Relaxed structures: W3MoCu2Al10

Biaxial strain was applied to W3MoCu2Al10 in the (001) plane. Positive strain is tensile. The atoms and the rest of the lattice relaxed, so that the only stress is the imposed one.

W3MoCu2Al10 (P4/mmm), -1% biaxial strain in the (001) plane, relaxed in r2SCAN (VASP):
{"group": "P4/mmm", "cell": {"a": 5.26, "c": 8.235}, "sites": [["Al", "2f", 0, 0.5, 0], ["Al", "8r", 0.2499, 0.2499, 0.2611], ["Cu", "1b", 0, 0, 0.5], ["Cu", "1d", 0.5, 0.5, 0.5], ["Mo", "1c", 0.5, 0.5, 0], ["W", "1a", 0, 0, 0], ["W", "2e", 0, 0.5, 0.5]]}

W3MoCu2Al10 (P4/mmm), -1% biaxial strain in the (001) plane, relaxed in PBEsol (VASP):
{"group": "P4/mmm", "cell": {"a": 5.25, "c": 8.244}, "sites": [["Al", "2f", 0, 0.5, 0], ["Al", "8r", 0.25, 0.25, 0.2612], ["Cu", "1b", 0, 0, 0.5], ["Cu", "1d", 0.5, 0.5, 0.5], ["Mo", "1c", 0.5, 0.5, 0], ["W", "1a", 0, 0, 0], ["W", "2e", 0, 0.5, 0.5]]}

W3MoCu2Al10 (P4/mmm), -0.5% biaxial strain in the (001) plane, relaxed in r2SCAN (VASP):
{"group": "P4/mmm", "cell": {"a": 5.287, "c": 8.217}, "sites": [["Al", "2f", 0, 0.5, 0], ["Al", "8r", 0.2499, 0.2499, 0.2612], ["Cu", "1b", 0, 0, 0.5], ["Cu", "1d", 0.5, 0.5, 0.5], ["Mo", "1c", 0.5, 0.5, 0], ["W", "1a", 0, 0, 0], ["W", "2e", 0, 0.5, 0.5]]}

W3MoCu2Al10 (P4/mmm), -0.5% biaxial strain in the (001) plane, relaxed in PBEsol (VASP):
{"group": "P4/mmm", "cell": {"a": 5.277, "c": 8.226}, "sites": [["Al", "2f", 0, 0.5, 0], ["Al", "8r", 0.25, 0.25, 0.2613], ["Cu", "1b", 0, 0, 0.5], ["Cu", "1d", 0.5, 0.5, 0.5], ["Mo", "1c", 0.5, 0.5, 0], ["W", "1a", 0, 0, 0], ["W", "2e", 0, 0.5, 0.5]]}

W3MoCu2Al10 (P4/mmm), +0.5% biaxial strain in the (001) plane, relaxed in r2SCAN (VASP):
{"group": "P4/mmm", "cell": {"a": 5.34, "c": 8.181}, "sites": [["Al", "2f", 0, 0.5, 0], ["Al", "8r", 0.2499, 0.2499, 0.2613], ["Cu", "1b", 0, 0, 0.5], ["Cu", "1d", 0.5, 0.5, 0.5], ["Mo", "1c", 0.5, 0.5, 0], ["W", "1a", 0, 0, 0], ["W", "2e", 0, 0.5, 0.5]]}

W3MoCu2Al10 (P4/mmm), +0.5% biaxial strain in the (001) plane, relaxed in PBEsol (VASP):
{"group": "P4/mmm", "cell": {"a": 5.33, "c": 8.188}, "sites": [["Al", "2f", 0, 0.5, 0], ["Al", "8r", 0.25, 0.25, 0.2615], ["Cu", "1b", 0, 0, 0.5], ["Cu", "1d", 0.5, 0.5, 0.5], ["Mo", "1c", 0.5, 0.5, 0], ["W", "1a", 0, 0, 0], ["W", "2e", 0, 0.5, 0.5]]}

W3MoCu2Al10 (P4/mmm), +1% biaxial strain in the (001) plane, relaxed in r2SCAN (VASP):
{"group": "P4/mmm", "cell": {"a": 5.366, "c": 8.163}, "sites": [["Al", "2f", 0, 0.5, 0], ["Al", "8r", 0.2499, 0.2499, 0.2614], ["Cu", "1b", 0, 0, 0.5], ["Cu", "1d", 0.5, 0.5, 0.5], ["Mo", "1c", 0.5, 0.5, 0], ["W", "1a", 0, 0, 0], ["W", "2e", 0, 0.5, 0.5]]}

W3MoCu2Al10 (P4/mmm), +1% biaxial strain in the (001) plane, relaxed in PBEsol (VASP):
{"group": "P4/mmm", "cell": {"a": 5.357, "c": 8.17}, "sites": [["Al", "2f", 0, 0.5, 0], ["Al", "8r", 0.25, 0.25, 0.2615], ["Cu", "1b", 0, 0, 0.5], ["Cu", "1d", 0.5, 0.5, 0.5], ["Mo", "1c", 0.5, 0.5, 0], ["W", "1a", 0, 0, 0], ["W", "2e", 0, 0.5, 0.5]]}

W3MoCu2Al10 (P4/mmm), +1% biaxial strain in the (001) plane, other dimensions held, relaxed in r2SCAN (VASP):
{"group": "P4/mmm", "cell": {"a": 5.366, "c": 8.199}, "sites": [["Al", "2f", 0, 0.5, 0], ["Al", "8r", 0.2499, 0.2499, 0.2615], ["Cu", "1b", 0, 0, 0.5], ["Cu", "1d", 0.5, 0.5, 0.5], ["Mo", "1c", 0.5, 0.5, 0], ["W", "1a", 0, 0, 0], ["W", "2e", 0, 0.5, 0.5]]}

W3MoCu2Al10 (P4/mmm), +1% biaxial strain in the (001) plane, other dimensions held, relaxed in PBEsol (VASP):
{"group": "P4/mmm", "cell": {"a": 5.357, "c": 8.207}, "sites": [["Al", "2f", 0, 0.5, 0], ["Al", "8r", 0.25, 0.25, 0.2617], ["Cu", "1b", 0, 0, 0.5], ["Cu", "1d", 0.5, 0.5, 0.5], ["Mo", "1c", 0.5, 0.5, 0], ["W", "1a", 0, 0, 0], ["W", "2e", 0, 0.5, 0.5]]}
